Relaxed structures: Cd2OS

Films of Cd2OS with (110) faces were cut to different thicknesses. Each has the bulk's composition, and bare surfaces. Indices refer to the conventional cell of the ordered crystal (Cmc21). The in-plane lattice was held at the bulk's, and all atoms relaxed.

Cd2OS (Cmc21), relaxed in HSE06:
{"group": "Cmc2_1", "cell": {"a": 3.654, "b": 13.609, "c": 6.139}, "sites": [["Cd", "4a", 0, 0.0659, 0.4967], ["Cd", "4a", 0, 0.3324, 0.5539], ["O", "4a", 0, 0.0779, 0.1414], ["S", "4a", 0, 0.3183, 0.1361]]}

Cd2OS (Cmc21), relaxed in PBEsol:
{"group": "Cmc2_1", "cell": {"a": 3.625, "b": 13.529, "c": 6.07}, "sites": [["Cd", "4a", 0, 0.0659, 0.4992], ["Cd", "4a", 0, 0.3309, 0.5539], ["O", "4a", 0, 0.0788, 0.1407], ["S", "4a", 0, 0.317, 0.1343]]}

The (110) surface of Cd2OS (Cmc21), 3.5 Å film, relaxed in HSE06:
8
Lattice="6.1398 0 0 0 7.0453 0 0 0 15.3169" pbc="T T F"
S 2.082 1.983 6.222
Cd 3.056 6.997 7.161
O 5.136 6.838 7.333
Cd 6.131 1.616 7.441
Cd 3.061 3.542 7.876
O 2.066 5.365 7.984
Cd 6.126 5.206 8.155
S 5.152 3.175 9.095

The (110) surface of Cd2OS (Cmc21), 3.5 Å film, relaxed in PBEsol:
8
Lattice="6.0711 0 0 0 7.0029 0 0 0 15.3169" pbc="T T F"
S 2.061 1.984 6.206
Cd 2.999 6.976 7.182
O 5.086 6.788 7.278
Cd 0.004 1.609 7.46
Cd 3.04 3.518 7.857
O 2.05 5.342 8.039
Cd 6.035 5.154 8.135
S 5.097 3.143 9.111

The (110) surface of Cd2OS (Cmc21), 3.5 Å film, relaxed in r2SCAN:
8
Lattice="6.0874 0 0 0 7.0631 0 0 0 15.3169" pbc="T T F"
S 2.078 2.013 6.198
Cd 3.006 7.034 7.164
O 5.096 6.841 7.3
Cd 6.086 1.61 7.44
Cd 3.042 3.561 7.877
O 2.052 5.392 8.017
Cd 6.049 5.199 8.153
S 5.121 3.157 9.119

The (110) surface of Cd2OS (Cmc21), 7.0 Å film, relaxed in HSE06:
16
Lattice="6.1398 0 0 0 7.0453 0 0 0 18.8181" pbc="T T F"
S 2.208 1.707 6.053
Cd 6.108 1.329 6.938
O 5.146 6.539 7.103
Cd 3.048 6.674 7.087
Cd 2.751 3.055 8.128
O 2.191 5.154 8.358
Cd 6.124 5.274 8.491
S 5.234 2.902 8.709
S 2.164 1.312 10.109
Cd 3.054 5.985 10.327
O 5.261 6.105 10.46
Cd 5.821 1.159 10.69
Cd 6.117 4.585 11.731
O 2.076 4.72 11.715
Cd 3.038 2.885 11.88
S 5.278 2.506 12.765

The (110) surface of Cd2OS (Cmc21), 7.0 Å film, relaxed in PBEsol:
16
Lattice="6.0711 0 0 0 7.0029 0 0 0 18.8181" pbc="T T F"
S 2.172 1.742 6.043
Cd 0.005 1.344 7.058
O 5.088 6.518 7.116
Cd 2.994 6.719 7.148
Cd 2.738 3.062 8.093
O 2.164 5.136 8.349
Cd 6.046 5.25 8.507
S 5.164 2.906 8.795
S 2.129 1.282 10.023
Cd 3.01 5.941 10.311
O 5.2 6.056 10.469
Cd 5.774 1.126 10.725
Cd 6.03 4.472 11.67
O 2.053 4.673 11.702
Cd 3.04 2.845 11.76
S 5.208 2.447 12.775

The (110) surface of Cd2OS (Cmc21), 7.0 Å film, relaxed in r2SCAN:
16
Lattice="6.0874 0 0 0 7.0631 0 0 0 18.8181" pbc="T T F"
S 2.193 1.763 6.024
Cd 6.068 1.378 6.989
O 5.097 6.605 7.131
Cd 2.992 6.761 7.119
Cd 2.734 3.089 8.108
O 2.179 5.18 8.341
Cd 6.071 5.32 8.503
S 5.196 2.948 8.772
S 2.152 1.277 10.046
Cd 3.027 5.967 10.315
O 5.223 6.107 10.477
Cd 5.777 1.135 10.71
Cd 6.036 4.527 11.699
O 2.054 4.683 11.687
Cd 3.024 2.846 11.829
S 5.237 2.462 12.794

The (110) surface of Cd2OS (Cmc21), 10.5 Å film, relaxed in HSE06:
24
Lattice="6.1398 0 0 0 7.0453 0 0 0 22.3193" pbc="T T F"
S 2.262 2.509 6.351
O 2.192 5.797 7.244
Cd 0.121 2.25 7.376
Cd 3.126 0.586 7.649
Cd 0.195 5.988 7.559
O 5.213 0.614 8.264
Cd 2.656 4.033 8.376
S 5.158 4.098 8.593
S 2.087 0.877 10.094
Cd 5.716 0.702 10.452
O 2.102 4.233 10.545
Cd 6.108 4.32 10.946
Cd 3.038 5.996 11.373
O 5.172 6.082 11.775
Cd 2.646 2.568 11.867
S 5.157 2.394 12.225
S 2.088 6.218 13.726
Cd 5.726 6.282 13.944
O 2.143 2.657 14.056
Cd 0.056 2.684 14.67
Cd 3.264 4.327 14.76
Cd 3.191 1.021 14.943
O 5.261 4.518 15.075
S 5.332 0.761 15.969

The (110) surface of Cd2OS (Cmc21), 10.5 Å film, relaxed in PBEsol:
24
Lattice="6.0711 0 0 0 7.0029 0 0 0 22.3193" pbc="T T F"
S 2.231 2.504 6.334
O 2.185 5.743 7.18
Cd 0.161 2.233 7.477
Cd 3.09 0.586 7.615
Cd 0.227 5.957 7.684
O 5.132 0.614 8.332
Cd 2.625 3.988 8.354
S 5.09 4.068 8.662
S 2.047 0.879 10.04
Cd 5.638 0.71 10.499
O 2.07 4.205 10.501
Cd 6.027 4.282 10.996
Cd 2.991 5.972 11.324
Cd 2.602 2.54 11.82
O 5.105 6.048 11.818
S 5.082 2.372 12.279
S 2.054 6.186 13.657
O 2.097 2.636 13.987
Cd 5.661 6.265 13.965
Cd 3.263 4.296 14.635
Cd 0.055 2.664 14.705
Cd 3.197 1.017 14.843
O 5.221 4.51 15.139
S 5.267 0.746 15.985

The (110) surface of Cd2OS (Cmc21), 10.5 Å film, relaxed in r2SCAN:
24
Lattice="6.0874 0 0 0 7.0631 0 0 0 22.3193" pbc="T T F"
S 2.25 2.505 6.306
O 2.191 5.769 7.205
Cd 0.129 2.248 7.385
Cd 3.094 0.564 7.596
Cd 0.206 6.001 7.606
O 5.159 0.614 8.277
Cd 2.622 3.999 8.364
S 5.119 4.091 8.634
S 2.07 0.884 10.048
Cd 5.64 0.724 10.456
O 2.087 4.224 10.526
Cd 6.052 4.337 10.996
Cd 3.009 6.004 11.323
O 5.131 6.117 11.793
Cd 2.597 2.554 11.864
S 5.114 2.394 12.271
S 2.075 6.251 13.685
O 2.115 2.665 14.042
Cd 5.666 6.343 13.956
Cd 0.05 2.714 14.724
Cd 3.25 4.341 14.714
Cd 3.172 1.031 14.934
O 5.235 4.573 15.114
S 5.294 0.774 16.014
